Relaxed structures: BaCu8P4

Films of BaCu8P4 with (100) faces were cut to different thicknesses. Each has the bulk's composition, and bare surfaces. The in-plane lattice was held at the bulk's, and all atoms relaxed.

The (100) surface of BaCu8P4 (P-1), 5.0 Å film, relaxed in r2SCAN:
13
Lattice="3.8423 0.0007 0 -0.0006 10.1372 0 0 0 17.7318" pbc="T T F"
Cu 1.922 7.869 6.606
P 1.923 0.755 6.831
Cu 0.001 9.548 6.975
P 0.001 7.305 7.636
Cu 0.002 1.762 7.867
Cu 1.922 9 8.613
Ba 1.923 5.067 8.866
Cu 1.923 1.134 9.119
Cu 0.001 8.371 9.865
P 0.001 2.829 10.096
Cu 0.002 0.585 10.757
P 1.923 9.378 10.901
Cu 1.923 2.265 11.126

The (100) surface of BaCu8P4 (P-1), 5.0 Å film, relaxed in PBEsol:
13
Lattice="3.7933 0.0004 0 -0.0015 10.0693 0 0 0 17.7318" pbc="T T F"
Cu 1.898 7.811 6.611
P 1.898 0.764 6.823
Cu 0 9.488 6.999
P 0.001 7.261 7.678
Cu 0.002 1.784 7.836
Cu 1.897 8.929 8.625
Ba 1.898 5.033 8.866
Cu 1.899 1.137 9.107
Cu 0 8.282 9.896
P 0.001 2.804 10.054
Cu 0.002 0.577 10.733
P 1.897 9.302 10.908
Cu 1.898 2.255 11.121

The (100) surface of BaCu8P4 (P-1), 10.1 Å film, relaxed in r2SCAN:
26
Lattice="3.8423 0.0007 0 -0.0006 10.1372 0 0 0 22.7693" pbc="T T F"
P 1.924 0.212 6.758
Cu 1.923 7.628 6.91
Cu 0.002 9.117 6.938
Cu 0.003 1.343 7.356
P 0.002 7.017 7.792
Cu 1.924 1.47 8.748
Cu 1.923 9.073 8.833
Ba 1.923 4.974 9.175
P 0.002 2.385 9.602
Cu 0.002 7.752 10.119
Cu 0.003 0.131 10.228
P 1.923 9.196 11.077
Cu 1.924 1.608 11.155
Cu 0.002 3.454 11.614
P 0.002 6.004 11.692
Cu 1.923 4.932 12.541
Cu 1.923 7.448 12.651
P 1.924 2.678 13.167
Ba 0.003 0.089 13.594
Cu 0.002 6.127 13.936
Cu 0.002 3.593 14.021
P 1.923 8.183 14.977
Cu 1.923 3.719 15.413
Cu 1.923 6.083 15.831
Cu 0.002 7.572 15.859
P 0.002 4.851 16.011

The (100) surface of BaCu8P4 (P-1), 10.1 Å film, relaxed in PBEsol:
26
Lattice="3.7933 0.0004 0 -0.0015 10.0693 0 0 0 22.7693" pbc="T T F"
P 1.899 0.207 6.754
Cu 1.898 7.506 6.915
Cu 0.001 9.033 6.994
Cu 0.002 1.336 7.345
P 0.002 6.952 7.868
Cu 1.899 1.446 8.749
Cu 1.898 8.969 8.82
Ba 1.898 4.949 9.264
P 0.002 2.397 9.598
Cu 0.003 0.139 10.162
Cu 0.001 7.708 10.169
Cu 1.899 1.617 11.138
P 1.898 9.14 11.06
Cu 0.002 3.411 11.631
P 0.002 5.958 11.709
Cu 1.899 4.89 12.607
Cu 1.898 7.39 12.6
P 1.899 2.632 13.171
Ba 0.003 0.08 13.506
Cu 0.002 6.129 13.949
Cu 0.002 3.583 14.02
P 1.898 8.146 14.901
Cu 1.899 3.692 15.424
Cu 1.898 6.065 15.776
Cu 0.002 7.592 15.854
P 0.002 4.821 16.015

The (100) surface of BaCu8P4 (P-1), 15.1 Å film, relaxed in r2SCAN:
39
Lattice="3.8423 0.0007 0 -0.0006 10.1372 0 0 0 27.8068" pbc="T T F"
P 1.925 0.216 6.78
Cu 1.924 7.627 6.908
Cu 0.003 9.106 6.967
Cu 0.003 1.319 7.396
P 0.003 6.972 7.738
Cu 1.924 1.442 8.802
Cu 1.924 9.07 8.841
Ba 1.924 4.886 9.089
P 0.003 2.362 9.613
Cu 0.003 7.698 10.023
Cu 0.003 0.115 10.253
P 1.924 9.274 11.091
Cu 1.924 1.544 11.238
P 0.003 5.871 11.519
Cu 0.003 3.381 11.667
Cu 1.924 7.298 12.116
Cu 1.924 4.909 12.566
P 1.924 2.693 13.167
Cu 0.003 6.458 13.714
Ba 0.003 10.133 13.903
Cu 0.003 3.671 14.093
P 1.924 7.437 14.64
Cu 1.924 5.221 15.241
Cu 1.924 2.832 15.691
Cu 0.003 6.748 16.14
P 0.003 4.258 16.288
Cu 1.924 8.586 16.569
P 1.924 0.856 16.715
Cu 0.003 10.014 17.553
Cu 0.003 2.431 17.784
P 0.003 7.767 18.194
Ba 1.924 5.244 18.718
Cu 1.925 1.059 18.966
Cu 1.924 8.687 19.005
P 0.003 3.157 20.069
Cu 0.003 8.81 20.411
Cu 0.003 1.023 20.84
Cu 1.924 2.502 20.899
P 1.924 9.914 21.027

The (100) surface of BaCu8P4 (P-1), 15.1 Å film, relaxed in PBEsol:
39
Lattice="3.7933 0.0004 0 -0.0015 10.0693 0 0 0 27.8068" pbc="T T F"
P 1.9 0.199 6.796
Cu 1.899 7.512 6.935
Cu 0.002 9.018 7.05
Cu 0.003 1.31 7.414
P 0.002 6.894 7.831
Cu 1.9 1.4 8.831
Cu 1.899 8.956 8.86
Ba 1.899 4.838 9.167
P 0.003 2.353 9.633
Cu 0.002 7.643 10.095
Cu 0.003 0.105 10.216
P 1.899 9.211 11.109
Cu 1.9 1.523 11.255
P 0.003 5.803 11.534
Cu 0.003 3.327 11.688
Cu 1.899 7.244 12.119
Cu 1.899 4.859 12.59
P 1.9 2.644 13.192
Cu 0.002 6.395 13.718
Ba 0.002 10.065 13.903
Cu 0.003 3.666 14.089
P 1.899 7.418 14.615
Cu 1.899 5.203 15.217
Cu 1.9 2.818 15.688
Cu 0.002 6.734 16.118
P 0.003 4.258 16.272
Cu 1.899 8.539 16.552
P 1.9 0.851 16.698
Cu 0.002 9.956 17.591
Cu 0.003 2.419 17.712
P 0.002 7.708 18.173
Ba 1.899 5.224 18.64
Cu 1.9 1.105 18.946
Cu 1.899 8.662 18.976
P 0.003 3.167 19.976
Cu 0.002 8.752 20.393
Cu 0.003 1.043 20.756
Cu 1.9 2.549 20.871
P 1.899 9.862 21.011
